Orthorhombic Ba2InP2 from first principles

The starting structure is a calculated one from the Alexandria database (agm005968325).

How was it computed?
The geometry is from r2SCAN (VASP, 520 eV cutoff) under symmetry constraints. Values from PBEsol (VASP) and the machine-learned potential PET-OMat-S follow a separate relaxation.

Computing times, on virtual CPUs of a shared Intel Xeon server
Method | k-points | One run
r2SCAN (VASP) | 7×7×4 | not given
r2SCAN (GPAW) | 7×7×4 | 6.7 min on 8 CPUs
PBEsol (VASP) | 7×7×4 | not given
rMS-RPBEl (VASP) | 7×7×4 | not given
HSE06 (VASP) | 8×8×4 | not given
PET-OMat-S | n/a | under 1 s on 1 CPU
One run is the wall time to compute the 10-atom cell from scratch, at fixed geometry with those k-points, plus any analysis of its bands, orbitals and charges, which differs between methods. HSE06 (VASP) takes its exact exchange from every second k-point along each axis.

The formation energy's elemental references include orthorhombic P. The density of states is a broadened average over interpolated bands, and can be 20% or more from the value at the Fermi level itself.

Where are the atoms?
The crystal is orthorhombic (Cmc21). Its primitive cell in extended XYZ format, in Å:
10
Lattice="-4.3322 0 0 -2.1661 8.2689 0 0 0 -9.0509" pbc="T T T"
P -4.332 3.022 -2.334
P -2.166 5.247 -6.859
P -4.332 7.546 -1.944
P -2.166 0.723 -6.469
In -4.332 6.637 -7.524
In -2.166 1.632 -2.998
Ba -4.332 0.747 -0.002
Ba -2.166 7.522 -4.527
Ba -4.332 3.132 -5.687
Ba -2.166 5.137 -1.161

What does the calculation predict?
Property | Method and value
Formation energy (eV/atom) | r2SCAN gives −0.987, PBEsol gives −0.832, PET-OMat-S gives −0.802
Volume per atom (Å³) | r2SCAN gives 32.42, PBEsol gives 30.73, PET-OMat-S gives 32.80
Density of states at E_F (states/eV per atom) | r2SCAN gives 0.28, PBEsol gives 0.32

It has no band gap in r2SCAN. It has none in HSE06 either. With 9×9×5 k-points in place of 7×7×4, r2SCAN gives a density of states at E_F of 0.20 states/eV per atom.

What is known of its stability?
At 0 K, PET-OMat-S finds almost no stiffness against one strain.